Ni8PI (P-4)

This crystal was modelled from Pd8PCl (P-4; itself made from Pd4S by substitution) by replacing Cl by I, then replacing Pd by Ni.

The DFT code relaxed the cell in PBE, with the DFT code's soft PAW datasets, plane waves to 420 eV, Gaussian smearing of 0.1 eV. A copy was also relaxed with the machine-learned potential PET-OMat-S.

Computing times, on virtual CPUs of a shared Intel Xeon (Granite Rapids) server
Method | k-points | One run
PBE | 7×7×6 | 2.8 min on 1 CPU
r2SCAN | 7×7×6 | 3.9 min on 1 CPU
PET-OMat-S | n/a | under 1 s on 1 CPU
One run is the wall time to compute the 10-atom cell from scratch, at fixed geometry with those k-points, plus any analysis of its bands, orbitals and charges, which differs between methods.

A machine-learned potential finds that this structure, once disturbed, distorts and gains at least 23 meV per atom. The density of states is a broadened average over interpolated bands, and can be 20% or more from the value at the Fermi level itself. The orbitals' densities at the program's own Fermi level add up to more than the PBE density of states. Two such values in three are over 10% too low, and some by half. The properties listed below are for a state with no moment on Ni. The formation energy's elemental references include the I2 molecule and orthorhombic P.

The crystal is tetragonal (P-4). Its primitive cell in extended XYZ format, in Å:
10
Lattice="4.8194 0 0 0 4.8194 0 0 0 5.4395" pbc="T T T"
P 2.41 2.41 2.72
I 0 0 0
Ni 3.584 1.919 4.512
Ni 4.198 1.343 2.03
Ni 0.621 3.476 2.03
Ni 2.901 3.584 0.927
Ni 1.343 0.621 3.409
Ni 3.476 4.198 3.409
Ni 1.235 2.901 4.512
Ni 1.919 1.235 0.927

Property | PBE | PET-OMat-S
Formation energy (eV/atom) | 0.088 | 0.093
Volume per atom (Å³) | 12.63 | 12.54
Bulk modulus (GPa) | n/a | 144
Density of states at E_F (states/eV per atom) | 0.75 | n/a

It has no band gap in PBE, and the states at the Fermi level are mainly Ni d.

At 0 K, PET-OMat-S finds it unstable, with imaginary vibration in a supercell of 80 atoms (down to 53i cm⁻¹). In PBE it is unstable against its elements.